Computed properties of Ca2BiAs (P4/mmm)

The starting structure is a calculated one from the Alexandria database (agm001144067).

Our DFT code relaxed the cell in r2SCAN, with our DFT code's soft PAW datasets, plane waves to 500 eV, Gaussian smearing of 0.1 eV. That geometry also served for the hybrid HSE06 (our DFT code). A copy was also relaxed with PBEsol (our DFT code) and r2SCAN+SOC (our DFT code).

Computing times, on virtual CPUs of a shared AMD EPYC server
Method | k-points | One run
r2SCAN (our DFT code) | 11×11×5 | 26 s on 1 CPU
r2SCAN (VASP) | 11×11×5 | not given
PBEsol (our DFT code) | 11×11×5 | 18 s on 1 CPU
HLE17 (VASP) | 11×11×5 | not given
r2SCAN+SOC (our DFT code) | 11×11×5 | 49 s on 1 CPU
HSEsol (our DFT code) | 10×10×5 | 29 s on 6 CPUs
HSE06 (our DFT code) | 10×10×5 | 33 s on 6 CPUs
One run is the wall time to compute the 4-atom cell from scratch, at fixed geometry with those k-points, plus any analysis of its bands, orbitals and charges, which differs between methods.

The Fermi velocity is from interpolated bands, which at times puts it 10 to 20% too low. HSE06 tends to make a metal's bands too wide and its moments too large, so a GGA is often nearer to measurement. The density of states is a broadened average over interpolated bands, and can be 20% or more from the value at the Fermi level itself.

Property | r2SCAN | HSE06 | PBEsol | r2SCAN+SOC
Formation energy (eV/atom) | −0.984 | n/a | −0.882 | −0.975
Volume per atom (Å³) | 27.05 | n/a | 26.18 | 27.21
Density of states at E_F (states/eV per atom) | 0.37 | 0.32 | 0.38 | 0.45
Highest phonon at Γ (cm⁻¹) | n/a | n/a | 180 | n/a
Mean Fermi velocity (10⁵ m/s) | 9.2 | 10.3 | 9.0 | 7.3

It has no band gap in r2SCAN, and the states at the Fermi level are mainly As p and Bi p. It has none in HSEsol or HSE06 either. With 15×15×6 k-points in place of 11×11×5, r2SCAN gives a density of states at E_F of 0.43 states/eV per atom and a mean Fermi velocity of 8.4 × 10⁵ m/s.

At 0 K, PBEsol finds it unstable against strain, though local-orbital PBEsol in the program SIESTA finds no imaginary vibration at the zone centre.

Tetragonal, P4/mmm (No. 123), with a = 3.586 Å, c = 8.415 Å
Ca 2g (0, 0, 0.291)
As 1d (1/2, 1/2, 1/2)
Bi 1c (1/2, 1/2, 0)